Relaxed structures: TaCo2Al3

In TaCo2Al3, every Co atom was replaced by Ni, Ir or Pt. Each began in the structure of TaCo2Al3, and the atoms and the lattice relaxed within its symmetry.

TaNi2Al3 (P4/mmm), relaxed in PBEsol (VASP):
{"group": "P4/mmm", "cell": {"a": 2.843, "c": 9.814}, "sites": [["Al", "1d", 0.5, 0.5, 0.5], ["Al", "2h", 0.5, 0.5, 0.2059], ["Ni", "2g", 0, 0, 0.3515], ["Ta", "1a", 0, 0, 0]]}

TaIr2Al3 (P4/mmm), relaxed in PBEsol (VASP):
{"group": "P4/mmm", "cell": {"a": 2.934, "c": 10.018}, "sites": [["Al", "1d", 0.5, 0.5, 0.5], ["Al", "2h", 0.5, 0.5, 0.1936], ["Ir", "2g", 0, 0, 0.3459], ["Ta", "1a", 0, 0, 0]]}

TaPt2Al3 (P4/mmm), relaxed in PBEsol (VASP):
{"group": "P4/mmm", "cell": {"a": 2.87, "c": 10.905}, "sites": [["Al", "1d", 0.5, 0.5, 0.5], ["Al", "2h", 0.5, 0.5, 0.1845], ["Pt", "2g", 0, 0, 0.3423], ["Ta", "1a", 0, 0, 0]]}

TaPt2Al3 (P4/mmm), held on the lattice of TaCo2Al3, relaxed in r2SCAN (VASP):
{"group": "P4/mmm", "cell": {"a": 2.832, "c": 9.698}, "sites": [["Al", "1d", 0.5, 0.5, 0.5], ["Al", "2h", 0.5, 0.5, 0.184], ["Pt", "2g", 0, 0, 0.3393], ["Ta", "1a", 0, 0, 0]]}

TaPt2Al3 (P4/mmm), held on the lattice of TaCo2Al3, relaxed in PBEsol (VASP):
{"group": "P4/mmm", "cell": {"a": 2.828, "c": 9.687}, "sites": [["Al", "1d", 0.5, 0.5, 0.5], ["Al", "2h", 0.5, 0.5, 0.1833], ["Pt", "2g", 0, 0, 0.3391], ["Ta", "1a", 0, 0, 0]]}
